Crystal record: Sr2CoNbO6 (Fm-3m)

The starting structure is a calculated one from the Alexandria database (agm002364938).

Method
We optimised the atoms and lattice with plane-wave HSE06 in VASP, keeping the symmetry. For comparison we relaxed it with r2SCAN (VASP).

Computing times, on virtual CPUs of a shared Intel Xeon server
Method | k-points | One run
HSE06 (VASP) | 3×3×3 | not given
r2SCAN (VASP) | 7×7×7 | not given
MS2 (GPAW) | 7×7×7 | 5.2 min on 2 CPUs
HSE12 (VASP) | 4×4×4 | not given
RPA@r2SCAN (VASP) | n/a | not given
One run is the wall time to compute the 10-atom cell from scratch, at fixed geometry with those k-points, plus any analysis of its bands, orbitals and charges, which differs between methods. Semilocal runs correct the energies, forces and stresses of HSE06 (VASP) for a coarse k-mesh, and a single run's time leaves them out. The RPA's time for a cell covers about twenty starts of its program, on the primitive cell and several k-meshes, which count as one run.

The properties listed below are for a state with no moment on Co. The HSE06 k-mesh is coarse, which can put its gap about 0.05 eV off.

Properties
Property | HSE06 | r2SCAN
Band gap (eV) | 3.71 | 1.49
Formation energy (eV/atom) | −2.671 | −2.807
Volume per atom (Å³) | 11.62 | 11.73

In HSE06 the conduction edge is mainly Co d. All-electron LDA (VWN) in the program FLEUR disagrees on the band gap, giving 0.52 eV. Local-orbital LDA in the program SIESTA disagrees on the band gap, giving 0.52 eV. PBEsol+DMFT in the program w2dynamics has no result, as its moments came out too far above those with which the cell was relaxed.

Experiment
A sample of this composition has been made, with a cell that fits Pm-3m (de Morais et al., 2013).

Stability
At 0 K, vdW-DF3-opt2 in the program Quantum ESPRESSO finds a vibration that is very soft or unstable, though local-orbital LDA in the program SIESTA finds no imaginary vibration at the zone centre. The RPA's numerical error is about 5 meV per atom in a crystal with a clear gap and 15 in one without, or at times three times that, so it doesn't resolve smaller differences. Its formation energies count from magnetic elements whose own energies can be 0.1 to 0.2 eV per atom off. In RPA@r2SCAN (VASP), at the HSE06 geometry, this crystal's formation energy from the elements is −2.704 eV/atom.

Structure
The crystal is cubic (Fm-3m). Its primitive cell in JSON:
{"lattice_angstrom": [[0.0, 3.8731, 3.8731], [3.8731, 0.0, 3.8731], [3.8731, 3.8731, 0.0]], "species": ["O", "O", "O", "O", "O", "O", "Co", "Sr", "Sr", "Nb"], "fractional": [[0.7534, 0.2466, 0.2466], [0.2466, 0.7534, 0.7534], [0.2466, 0.7534, 0.2466], [0.7534, 0.2466, 0.7534], [0.2466, 0.2466, 0.7534], [0.7534, 0.7534, 0.2466], [0.0, 0.0, 0.0], [0.25, 0.25, 0.25], [0.75, 0.75, 0.75], [0.5, 0.5, 0.5]]}